Relaxed structures: TaNbV2C3

In TaNbV2C3, every Ta atom was replaced by Mo or W. Each began in the structure of TaNbV2C3, and the atoms and the lattice relaxed within its symmetry.

TaNbV2C3 (R3m), relaxed in r2SCAN:
{"group": "R3m", "cell": {"a": 3.035, "c": 29.184}, "sites": [["C", "3a", 0, 0, 0.0894], ["C", "3a", 0, 0, 0.5045], ["C", "3a", 0, 0, 0.9942], ["Nb", "3a", 0, 0, 0.3753], ["Ta", "3a", 0, 0, 0.6195], ["V", "3a", 0, 0, 0.2053], ["V", "3a", 0, 0, 0.7968]]}

TaNbV2C3 (R3m), relaxed in PBEsol:
{"group": "R3m", "cell": {"a": 3.017, "c": 28.966}, "sites": [["C", "3a", 0, 0, 0.0055], ["C", "3a", 0, 0, 0.4957], ["C", "3a", 0, 0, 0.9106], ["Nb", "3a", 0, 0, 0.6246], ["Ta", "3a", 0, 0, 0.3806], ["V", "3a", 0, 0, 0.2032], ["V", "3a", 0, 0, 0.7949]]}

TaNbV2C3 (R3m), relaxed in HSE06:
{"group": "R3m", "cell": {"a": 3.012, "c": 29.07}, "sites": [["C", "3a", 0, 0, 0.0054], ["C", "3a", 0, 0, 0.4959], ["C", "3a", 0, 0, 0.9105], ["Nb", "3a", 0, 0, 0.6249], ["Ta", "3a", 0, 0, 0.3806], ["V", "3a", 0, 0, 0.2029], ["V", "3a", 0, 0, 0.7948]]}

TaNbV2C3 (R3m), relaxed in HSE12s:
{"group": "R3m", "cell": {"a": 3.007, "c": 28.971}, "sites": [["C", "3a", 0, 0, 0.0897], ["C", "3a", 0, 0, 0.5042], ["C", "3a", 0, 0, 0.9946], ["Nb", "3a", 0, 0, 0.3752], ["Ta", "3a", 0, 0, 0.6194], ["V", "3a", 0, 0, 0.205], ["V", "3a", 0, 0, 0.797]]}

MoNbV2C3 (R3m), relaxed in r2SCAN:
{"group": "R3m", "cell": {"a": 2.996, "c": 29.153}, "sites": [["C", "3a", 0, 0, 0.0071], ["C", "3a", 0, 0, 0.4946], ["C", "3a", 0, 0, 0.9105], ["Mo", "3a", 0, 0, 0.3803], ["Nb", "3a", 0, 0, 0.625], ["V", "3a", 0, 0, 0.2037], ["V", "3a", 0, 0, 0.7938]]}

MoNbV2C3 (R3m), relaxed in PBEsol:
{"group": "R3m", "cell": {"a": 2.976, "c": 28.947}, "sites": [["C", "3a", 0, 0, 0.0895], ["C", "3a", 0, 0, 0.5052], ["C", "3a", 0, 0, 0.993], ["Mo", "3a", 0, 0, 0.6196], ["Nb", "3a", 0, 0, 0.375], ["V", "3a", 0, 0, 0.2063], ["V", "3a", 0, 0, 0.7965]]}

MoNbV2C3 (R3m), relaxed in HSE06:
{"group": "R3m", "cell": {"a": 2.971, "c": 28.99}, "sites": [["C", "3a", 0, 0, 0.0896], ["C", "3a", 0, 0, 0.5052], ["C", "3a", 0, 0, 0.993], ["Mo", "3a", 0, 0, 0.6199], ["Nb", "3a", 0, 0, 0.3748], ["V", "3a", 0, 0, 0.206], ["V", "3a", 0, 0, 0.7965]]}

MoNbV2C3 (R3m), relaxed in HSE12s:
{"group": "R3m", "cell": {"a": 2.963, "c": 28.925}, "sites": [["C", "3a", 0, 0, 0.0069], ["C", "3a", 0, 0, 0.4947], ["C", "3a", 0, 0, 0.9102], ["Mo", "3a", 0, 0, 0.38], ["Nb", "3a", 0, 0, 0.6252], ["V", "3a", 0, 0, 0.2038], ["V", "3a", 0, 0, 0.7942]]}

WNbV2C3 (R3m), relaxed in PBEsol:
{"group": "R3m", "cell": {"a": 2.971, "c": 29.036}, "sites": [["C", "3a", 0, 0, 0.0895], ["C", "3a", 0, 0, 0.505], ["C", "3a", 0, 0, 0.9933], ["Nb", "3a", 0, 0, 0.3753], ["V", "3a", 0, 0, 0.2064], ["V", "3a", 0, 0, 0.7967], ["W", "3a", 0, 0, 0.619]]}

WNbV2C3 (R3m), relaxed in HSE06:
{"group": "R3m", "cell": {"a": 2.967, "c": 29.074}, "sites": [["C", "3a", 0, 0, 0.0067], ["C", "3a", 0, 0, 0.4951], ["C", "3a", 0, 0, 0.9103], ["Nb", "3a", 0, 0, 0.6249], ["V", "3a", 0, 0, 0.2034], ["V", "3a", 0, 0, 0.7939], ["W", "3a", 0, 0, 0.3807]]}

WNbV2C3 (R3m), relaxed in HSE12s:
{"group": "R3m", "cell": {"a": 2.96, "c": 28.998}, "sites": [["C", "3a", 0, 0, 0.0899], ["C", "3a", 0, 0, 0.505], ["C", "3a", 0, 0, 0.9934], ["Nb", "3a", 0, 0, 0.3752], ["V", "3a", 0, 0, 0.2059], ["V", "3a", 0, 0, 0.7964], ["W", "3a", 0, 0, 0.6193]]}
